Relaxed structures: Fe2Co2Ni

Films of Fe2Co2Ni with (110) faces were cut to different thicknesses. Each has the bulk's composition, and bare surfaces. The in-plane lattice was held at the bulk's, and all atoms relaxed.

Fe2Co2Ni (I4mm), spin-polarized, relaxed in r2SCAN:
{"group": "I4mm", "cell": {"a": 2.46, "c": 18.503}, "sites": [["Co", "2a", 0, 0, 0.599], ["Co", "2a", 0, 0, 0.8045], ["Fe", "2a", 0, 0, 0.2004], ["Fe", "2a", 0, 0, 0.998], ["Ni", "2a", 0, 0, 0.3982]]}

The (110) surface of Fe2Co2Ni (I4mm), 3.5 Å film, spin-polarized, relaxed in r2SCAN:
10
Lattice="9.4114 0.0672 0 -0.6681 3.416 0 0 0 14.7347" pbc="T T F"
Fe 5.387 1.054 6.394
Fe -0.264 1.722 6.513
Co 3.304 2.419 6.547
Ni 1.885 0.369 6.568
Co 6.841 3.111 6.58
Fe 0.07 0.014 8.222
Co 3.638 0.711 8.188
Co 7.175 1.403 8.155
Ni 1.551 2.077 8.167
Fe 5.053 2.762 8.341

The (110) surface of Fe2Co2Ni (I4mm), 3.5 Å film, spin-polarized, relaxed in PBEsol:
10
Lattice="9.0289 -0.0045 0 -0.6669 3.4101 0 0 0 14.7347" pbc="T T F"
Fe 5.184 1.014 6.427
Fe -0.304 1.711 6.508
Ni 1.755 0.343 6.568
Co 3.172 2.391 6.608
Co 6.583 3.058 6.609
Co 3.506 0.686 8.127
Co 6.916 1.353 8.126
Fe 0.029 0.006 8.227
Ni 1.422 2.048 8.167
Fe 4.851 2.719 8.307

The (110) surface of Fe2Co2Ni (I4mm), 5.2 Å film, spin-polarized, relaxed in r2SCAN:
15
Lattice="9.4114 0.0672 0 -0.6681 3.416 0 0 0 16.4695" pbc="T T F"
Fe -0.249 1.725 6.446
Fe 5.408 1.058 6.464
Co 6.93 3.129 6.516
Ni 1.826 0.357 6.55
Co 3.266 2.412 6.559
Fe 0.031 0.006 8.235
Co 3.545 0.693 8.235
Co 7.281 1.424 8.235
Ni 1.468 2.06 8.235
Fe 5.106 2.772 8.235
Ni 1.826 0.357 9.919
Co 3.266 2.412 9.91
Fe 5.408 1.058 10.006
Fe -0.249 1.725 10.023
Co 6.93 3.129 9.954

The (110) surface of Fe2Co2Ni (I4mm), 5.2 Å film, spin-polarized, relaxed in PBEsol:
15
Lattice="9.0289 -0.0045 0 -0.6669 3.4101 0 0 0 16.4695" pbc="T T F"
Fe 5.222 1.021 6.479
Fe 8.655 1.693 6.507
Co 6.627 3.066 6.476
Ni 1.735 0.339 6.559
Co 3.189 2.394 6.605
Co 3.437 0.672 8.235
Co 6.954 1.36 8.235
Ni 1.401 2.044 8.235
Fe 4.933 2.735 8.235
Fe 8.342 3.402 8.235
Ni 1.735 0.339 9.91
Co 3.189 2.394 9.864
Fe 5.222 1.021 9.99
Fe 8.655 1.693 9.963
Co 6.627 3.066 9.993

The (110) surface of Fe2Co2Ni (I4mm), 6.9 Å film, spin-polarized, relaxed in r2SCAN:
20
Lattice="9.4114 0.0672 0 -0.6681 3.416 0 0 0 18.2042" pbc="T T F"
Ni 1.848 0.361 6.548
Fe 5.427 1.061 6.471
Fe -0.271 1.72 6.489
Co 6.921 3.127 6.517
Co 3.308 2.42 6.606
Fe 0.027 0.005 8.223
Co 3.532 0.691 8.24
Co 7.27 1.422 8.205
Ni 1.479 2.063 8.23
Fe 5.099 2.771 8.251
Ni 1.813 0.355 9.974
Fe 5.434 1.063 9.953
Fe -0.307 1.713 9.981
Co 3.198 2.399 9.964
Co 6.936 3.13 9.999
Co 3.642 0.712 11.598
Fe 0.063 0.012 11.715
Co 7.255 1.419 11.688
Ni 1.514 2.069 11.656
Fe 5.093 2.769 11.733

The (110) surface of Fe2Co2Ni (I4mm), 6.9 Å film, spin-polarized, relaxed in PBEsol:
20
Lattice="9.0289 -0.0045 0 -0.6669 3.4101 0 0 0 18.2042" pbc="T T F"
Fe 5.242 1.025 6.449
Fe 8.649 1.691 6.494
Co 6.611 3.063 6.458
Ni 1.745 0.341 6.567
Co 3.188 2.394 6.629
Co 3.451 0.675 8.211
Co 6.954 1.36 8.209
Ni 1.4 2.044 8.234
Fe 4.926 2.734 8.239
Fe 8.341 3.401 8.233
Ni 1.734 0.339 9.97
Fe 5.259 1.029 9.966
Fe 8.674 1.696 9.971
Co 3.118 2.38 9.994
Co 6.62 3.065 9.995
Co 3.521 0.689 11.575
Ni 1.411 2.046 11.637
Co 6.944 1.358 11.746
Fe 8.315 3.397 11.71
Fe 4.909 2.73 11.755
